Ti3GaN2 (P63/mmc)

The starting structure is a calculated one from the Open Quantum Materials Database.

Method
Our DFT code relaxed the cell in r2SCAN, with our DFT code's soft PAW datasets, plane waves to 500 eV, Gaussian smearing of 0.1 eV. A copy was also relaxed with PBEsol (our DFT code).

Computing times, on virtual CPUs of a shared AMD EPYC server
Method | k-points | One run
r2SCAN (our DFT code) | 11×11×2 | 38 s on 1 CPU
PBEsol (our DFT code) | 11×11×2 | 18 s on 1 CPU
r2SCAN+D3(BJ) (our DFT code) | 11×11×2 | 21 s on 1 CPU
TM (VASP) | 11×11×2 | not given
HSE06 (our DFT code) | 10×10×2 | 54 s on 4 CPUs
PBEsol+DMFT (w2dynamics) | 16×16×2 | not given
One run is the wall time to compute the 12-atom cell from scratch, at fixed geometry with those k-points, plus any analysis of its bands, orbitals and charges, which differs between methods. DMFT's k-points and times are for primitive cells, which can have fewer atoms, and one run covers its bands and all the iterations of its loop.

The resistivity is only the part that phonons cause in a perfect, ordered crystal, by the Boltzmann equation with harmonic phonons and no thermal expansion. In tests, half of 74 compounds measured 1.1 to 2 times r2SCAN's value, or 1.2 to 2.1 times PBEsol's, in part from their defects. A quarter measured more, carbides often several times as much, and a few about a third less than was computed. With a mean free path under about 3 nm a real metal's resistivity begins to saturate. That is left out, and may be why PBEsol puts titanium's and vanadium's about 25% high. Vanadium's is 60% high in r2SCAN, which makes its coupling too strong. The mean over directions is the inverse of the mean conductivity, and is near a polycrystal's value.

Structure
The crystal is hexagonal (P63/mmc). Its primitive cell in fractional coordinates:
a, b, c = 2.998, 2.998, 18.116 Å; α, β, γ = 90°, 90°, 120°
N 0.3333 0.6667 0.5686
N 0.6667 0.3333 0.4314
N 0.6667 0.3333 0.0686
N 0.3333 0.6667 0.9314
Ti 0 0 0
Ti 0 0 0.5
Ti 0.3333 0.6667 0.1308
Ti 0.6667 0.3333 0.8692
Ti 0.6667 0.3333 0.6308
Ti 0.3333 0.6667 0.3692
Ga 0 0 0.25
Ga 0 0 0.75

Stability
At 0 K, r2SCAN finds no imaginary vibration in a supercell of 600 atoms.

Properties
Formation energy (eV/atom): r2SCAN gives −1.532, PBEsol gives −1.534
Volume per atom (Å³): r2SCAN gives 11.75, PBEsol gives 11.54
Resistivity from phonons at 300 K (mean over directions), in μΩ cm: r2SCAN gives 84.4, PBEsol gives 63.4
Bulk modulus (GPa): PBEsol gives 196

It has no band gap in r2SCAN, and the states at the Fermi level are mainly Ti d. It has none in HSE06 either. Dynamical mean-field theory (PBEsol+DMFT in w2dynamics; U = 4.6 eV and J = 0.57 eV on Ti d; a static U of 6 eV on N p) describes the paramagnet at 600 K. Such results depend on U and J, and some true Mott insulators stay metals. The paramagnet is a Fermi liquid. It has a mass enhancement of 1.2 and no large unscreened d moment.